FeAs2P2 (C2/c)

The starting structure is that of VP4 (C2/c), with V replaced by Fe, and the P on one of its sites replaced by As.

Method
VASP relaxed the atoms and the lattice in PBE, with PBE PAW potentials (P, Fe_pv, As), a 520 eV cutoff, Gaussian smearing of 0.1 eV and 6×6×5 k-points along the computed cell's own vectors. The spins are collinear and spin–orbit coupling is left out, so no moment has an orbital part. An atom's moment is the part within a sphere round it, so the atoms' moments needn't add up to the cell's.

Computing times, on virtual CPUs of a shared server
Method | k-points | Work | Runs | Total CPU time
PBE (VASP) | 6×6×5 | 1 cell of 10 atoms, relaxed | 6 | 2.2 h
A total includes any relaxation, mostly from another method's geometry, and further runs for band edges, spin states, other properties or references, whose cells and meshes can differ.

The PBE formation energy is against the pure elements, each relaxed by the same method, and has no fitted corrections. In a test on known compounds, such values lay typically 0.05 eV per atom from measured enthalpies, and over 0.18 in one case of ten. It doesn't show whether the crystal is stable against other compounds.

Structure
The crystal is monoclinic (C2/c). Its 10-atom cell in fractional coordinates:
a, b, c = 6.022, 6.022, 6.374 Å; α, β, γ = 100.46°, 100.46°, 127.67°
P 0.6815 0.8044 0.3449
P 0.1956 0.3185 0.1551
P 0.3185 0.1956 0.6551
P 0.8044 0.6815 0.8449
Fe 0.0749 0.9251 0.25
Fe 0.9251 0.0749 0.75
As 0.977 0.5087 0.3084
As 0.4913 0.023 0.1916
As 0.5087 0.977 0.8084
As 0.023 0.4913 0.6916

Spin moments in μB, in the same order of atoms:
PBE: 0.00 0.00 0.00 0.00 0.00 0.00 0.00 0.00 0.00 0.00

Results
Net spin moment of the 10-atom cell: PBE gives 0.00 μB
Formation energy: PBE gives −0.134 eV/atom
Volume: PBE gives 16.67 Å³ per atom

In PBE the state given has no atom with a moment of 0.1 μB or more, and a gap at the computed k-points. Its spins started with sizes of 3 μB on Fe. The crystal was first relaxed from a start with parallel spins, and two other patterns of signs were then tried at that geometry. Both ended with much the same moments as the first. An order that wasn't tried may lie lower. The relaxation kept the symmetry of the atoms and their starting spins. Any distortions of under 0.02 Å were then averaged out.